Relaxed structures: HAlO2

The amount of Si in strained HAlO2 was varied, by putting it in place of one Al atom in cells of 32 and 16 atoms. In each cell the atoms and the lattice normal to the strained plane relaxed.

HAlO2 (Cmc21), under +0.8% of biaxial strain in the (010) plane, relaxed in PBE+D3(BJ) (GPAW):
{"group": "Cmc2_1", "cell": {"a": 2.898, "b": 11.917, "c": 3.75}, "sites": [["Al", "4a", 0, 0.3197, 0.75], ["H", "4a", 0, 0.0182, 0.4427], ["O", "4a", 0, 0.0761, 0.2455], ["O", "4a", 0, 0.2917, 0.2505]]}

HAlO2 (Cmc21), under +0.8% of biaxial strain in the (010) plane, relaxed in rev-vdW-DF2 (CP2K):
{"group": "Cmc2_1", "cell": {"a": 2.898, "b": 11.97, "c": 3.75}, "sites": [["Al", "4a", 0, 0.32, 0.7494], ["H", "4a", 0, 0.0185, 0.4441], ["O", "4a", 0, 0.0768, 0.2453], ["O", "4a", 0, 0.291, 0.2499]]}

Si substituting for Al in HAlO2 (Cmc21), under +0.8% of biaxial strain in the (010) plane, 12.5% Si, relaxed in PBE+D3(BJ) (GPAW):
32
Lattice="3.7504 -5.7966 0.0137 -3.7504 -5.7966 -0.0114 3.7312 -1.448 -6.1318" pbc="T T T"
H 5.372 -10.161 -5.891
H 5.366 -7.229 -5.891
H 1.627 -7.359 -5.812
H 5.382 -4.232 -5.804
O 4.659 -10.157 -5.181
O 4.657 -7.232 -5.178
O 0.922 -7.337 -5.087
O 4.677 -4.255 -5.077
Al 4.691 -8.696 -3.962
Al 0.94 -5.785 -3.938
Al 4.691 -5.804 -3.925
Si 0.945 -8.695 -3.839
O 2.758 -8.696 -3.564
O 2.884 -2.898 -3.567
O -0.935 -5.795 -3.54
O 2.815 -5.795 -3.531
O 0.939 -10.074 -2.599
O 0.94 -7.313 -2.6
O 4.691 -7.268 -2.61
O 0.939 -4.327 -2.62
Al -0.961 -7.239 -2.21
Al 2.836 -7.24 -2.208
Al -0.918 -4.358 -2.206
Al 2.788 -4.347 -2.197
O -0.996 -8.688 -0.974
O -0.976 -5.802 -0.965
O 2.799 -5.798 -0.967
O -0.943 -2.895 -0.989
H -0.254 -8.702 -0.296
H -0.252 -5.792 -0.266
H 3.508 -5.802 -0.264
H -0.228 -2.887 -0.294

Si substituting for Al in HAlO2 (Cmc21), under +0.8% of biaxial strain in the (010) plane, 12.5% Si, relaxed in rev-vdW-DF2 (CP2K):
32
Lattice="3.7504 -5.7966 0.0172 -3.7504 -5.7966 -0.0095 3.7302 -1.4451 -6.2012" pbc="T T T"
H 5.378 -10.161 -5.937
H 5.37 -7.229 -5.936
H 1.632 -10.014 -5.844
H 1.627 -7.372 -5.846
O 4.663 -10.157 -5.217
O 4.658 -7.232 -5.213
O 0.92 -7.343 -5.112
O 4.673 -4.247 -5.102
Al 4.69 -8.696 -4.007
Al 0.938 -5.783 -3.981
Al 4.688 -5.804 -3.966
Si 0.94 -8.694 -3.867
O 2.751 -8.696 -3.585
O -0.938 -5.793 -3.564
O 2.813 -5.794 -3.554
O 2.884 -2.898 -3.59
O 4.688 -7.268 -2.656
O 0.937 -4.324 -2.668
O 0.935 -10.069 -2.634
O 0.936 -7.312 -2.637
Al -0.967 -7.237 -2.234
Al 2.836 -7.238 -2.232
Al -0.918 -4.355 -2.232
Al 2.782 -4.346 -2.222
O -1.003 -8.686 -1.006
O -0.977 -5.798 -1
O 2.797 -5.796 -0.998
O -0.934 -2.891 -1.024
H -0.255 -8.7 -0.323
H -0.253 -5.792 -0.288
H 3.513 -5.801 -0.289
H -0.213 -2.881 -0.322
